Relaxed structures: TaNbC2

One point defect at a time was put into TaNbC2: C interstitial; Nb interstitial; N interstitial. The perfect cell has 32 atoms. Its lattice was held, and the atoms relaxed.

TaNbC2 (P-6m2), relaxed in r2SCAN:
{"group": "P-6m2", "cell": {"a": 3.696, "c": 4.428}, "sites": [["C", "1b", 0, 0, 0.5], ["C", "1c", "1/3", "2/3", 0], ["Nb", "1d", "1/3", "2/3", 0.5], ["Ta", "1a", 0, 0, 0]]}

A neutral C interstitial in TaNbC2 (P-6m2), 32-atom cell, relaxed in r2SCAN:
33
Lattice="7.3927 0 0 -3.6964 6.4023 0 0 0 8.8551" pbc="T T T"
Nb 1.783 1.096 1.919
Nb 5.596 1.096 1.919
C 3.69 2.01 1.943
C -0.007 2.279 1.93
Nb 3.689 4.196 1.945
C -1.962 5.364 1.933
C 1.948 5.364 1.933
Nb -0.007 4.407 1.965
C 1.762 1.158 4.159
C 5.617 1.158 4.159
Ta 3.69 2.013 4.159
Ta -0.007 2.191 4.159
C 3.689 4.05 4.159
C -0.008 4.174 4.159
Ta -2.023 5.47 4.159
Ta 2.009 5.47 4.159
C -0.007 5.584 4.159
Nb 1.783 1.096 6.399
Nb 5.596 1.096 6.399
C 3.69 2.01 6.374
C -0.007 2.279 6.388
Nb 3.689 4.196 6.372
Nb -0.007 4.407 6.353
C -1.962 5.364 6.384
C 1.948 5.364 6.384
C 1.768 1.082 8.586
C 5.611 1.082 8.586
Ta 3.69 2.066 8.586
Ta -0.007 2.24 8.586
C 3.69 4.171 8.586
C -0.007 4.415 8.586
Ta -1.899 5.347 8.586
Ta 1.886 5.347 8.586

A neutral C interstitial in TaNbC2 (P-6m2), 32-atom cell, relaxed in PBEsol:
33
Lattice="7.3604 0 0 -3.6802 6.3743 0 0 0 8.791" pbc="T T T"
Nb 1.75 1.088 1.908
Nb 5.597 1.086 1.908
C 3.674 1.941 1.928
C -0.007 2.322 1.92
Nb 3.674 4.128 1.934
Nb -0.007 4.431 1.939
C -1.982 5.337 1.921
C 1.967 5.335 1.921
C 1.705 1.143 4.129
C 5.642 1.141 4.129
Ta 3.674 1.921 4.129
Ta -0.007 2.249 4.129
C 3.674 3.98 4.129
C -0.008 4.257 4.129
Ta -2.024 5.423 4.129
Ta 2.01 5.421 4.129
C -0.007 5.676 4.129
Nb 1.75 1.088 6.349
Nb 5.597 1.086 6.349
C 3.674 1.941 6.329
C -0.007 2.322 6.338
Nb 3.674 4.128 6.323
Nb -0.007 4.431 6.318
C -1.982 5.337 6.336
C 1.967 5.335 6.336
C 1.731 1.077 8.524
C 5.616 1.075 8.524
Ta 3.674 2.009 8.524
Ta -0.007 2.268 8.524
C 3.674 4.099 8.524
C -0.007 4.448 8.524
Ta -1.917 5.322 8.524
Ta 1.903 5.321 8.524

A neutral Nb interstitial in TaNbC2 (P-6m2), 32-atom cell, relaxed in r2SCAN:
{"group": "P3m1", "cell": {"a": 7.393, "c": 8.855}, "sites": [["C", "1a", 0, 0, 0.2157], ["C", "1a", 0, 0, 0.7143], ["C", "1c", "2/3", "1/3", 0.4771], ["C", "1c", "2/3", "1/3", 0.9782], ["C", "3d", 0.0033, 0.5016, 0.2238], ["C", "3d", 0.166, 0.3321, 0.9662], ["C", "3d", 0.1686, 0.3371, 0.4683], ["C", "3d", 0.5008, 0.0016, 0.7265], ["Nb", "1b", "1/3", "2/3", 0.3452], ["Nb", "1c", "2/3", "1/3", 0.2254], ["Nb", "1c", "2/3", "1/3", 0.7312], ["Nb", "3d", 0.1575, 0.3149, 0.2086], ["Nb", "3d", 0.1672, 0.3343, 0.7207], ["Ta", "1a", 0, 0, 0.4682], ["Ta", "1a", 0, 0, 0.9607], ["Ta", "3d", 0.0005, 0.5002, 0.9721], ["Ta", "3d", 0.5087, 0.0174, 0.4839]]}

A neutral Nb interstitial in TaNbC2 (P-6m2), 32-atom cell, relaxed in PBEsol:
{"group": "P3m1", "cell": {"a": 7.36, "c": 8.791}, "sites": [["C", "1a", 0, 0, 0.2152], ["C", "1a", 0, 0, 0.7138], ["C", "1c", "2/3", "1/3", 0.4776], ["C", "1c", "2/3", "1/3", 0.9788], ["C", "3d", 0.0042, 0.5021, 0.2245], ["C", "3d", 0.1659, 0.3319, 0.9659], ["C", "3d", 0.1692, 0.3383, 0.4676], ["C", "3d", 0.5009, 0.0017, 0.7268], ["Nb", "1b", "1/3", "2/3", 0.3447], ["Nb", "1c", "2/3", "1/3", 0.2259], ["Nb", "1c", "2/3", "1/3", 0.7315], ["Nb", "3d", 0.1572, 0.3143, 0.2089], ["Nb", "3d", 0.1673, 0.3346, 0.7202], ["Ta", "1a", 0, 0, 0.4677], ["Ta", "1a", 0, 0, 0.9604], ["Ta", "3d", 0.0008, 0.5004, 0.9728], ["Ta", "3d", 0.509, 0.0179, 0.4835]]}

A neutral N interstitial in TaNbC2 (P-6m2), 32-atom cell, relaxed in r2SCAN:
33
Lattice="7.3927 0 0 -3.6964 6.4023 0 0 0 8.8551" pbc="T T T"
Nb 5.505 1.109 1.857
Nb 1.813 1.159 1.946
C -0.078 2.154 1.946
C 3.662 2.213 1.948
Nb 0.006 4.288 1.946
C -1.777 5.441 1.949
C 1.843 5.363 1.948
Nb 3.733 4.354 1.952
C 5.522 1.119 4.096
C 1.739 1.148 4.171
Ta -0.08 2.153 4.161
Ta 3.55 2.264 4.159
C -0.041 4.23 4.171
C 3.825 4.407 4.163
Ta 1.831 5.241 4.159
Ta -1.795 5.431 4.167
N 4.368 0.452 4.593
Nb 5.421 1.06 6.373
Nb 1.79 1.162 6.389
C -0.119 2.13 6.384
C 3.602 2.277 6.397
Nb -0.003 4.267 6.389
Nb 3.742 4.359 6.382
C 1.869 5.279 6.397
C -1.764 5.449 6.383
C 5.443 1.073 8.545
C 1.809 1.174 8.593
Ta -0.061 2.163 8.605
Ta 3.665 2.227 8.59
C 0.017 4.278 8.593
C 3.752 4.365 8.59
Ta -1.808 5.423 8.593
Ta 1.857 5.359 8.59

A neutral N interstitial in TaNbC2 (P-6m2), 32-atom cell, relaxed in PBEsol:
33
Lattice="7.3604 0 0 -3.6802 6.3743 0 0 0 8.791" pbc="T T T"
Nb 5.457 1.091 1.846
Nb 1.797 1.168 1.932
C -0.107 2.127 1.934
C 3.635 2.223 1.933
Nb 0.015 4.255 1.932
Nb 3.743 4.35 1.937
C 1.847 5.32 1.933
C -1.734 5.437 1.936
C 5.447 1.085 4.064
C 1.723 1.168 4.141
Ta -0.109 2.126 4.132
Ta 3.542 2.267 4.131
C -0.022 4.192 4.141
C 3.838 4.405 4.133
Ta 1.839 5.218 4.131
Ta -1.75 5.428 4.136
N 4.296 0.42 4.576
Nb 5.373 1.042 6.327
Nb 1.776 1.172 6.342
C -0.148 2.103 6.336
C 3.578 2.284 6.348
Nb 0.007 4.236 6.342
Nb 3.753 4.356 6.334
C 1.871 5.241 6.348
C -1.724 5.443 6.335
C 5.39 1.052 8.485
C 1.792 1.185 8.53
Ta -0.083 2.141 8.54
Ta 3.642 2.232 8.527
C 0.027 4.243 8.53
C 3.769 4.365 8.526
Ta 1.858 5.322 8.527
Ta -1.773 5.415 8.53
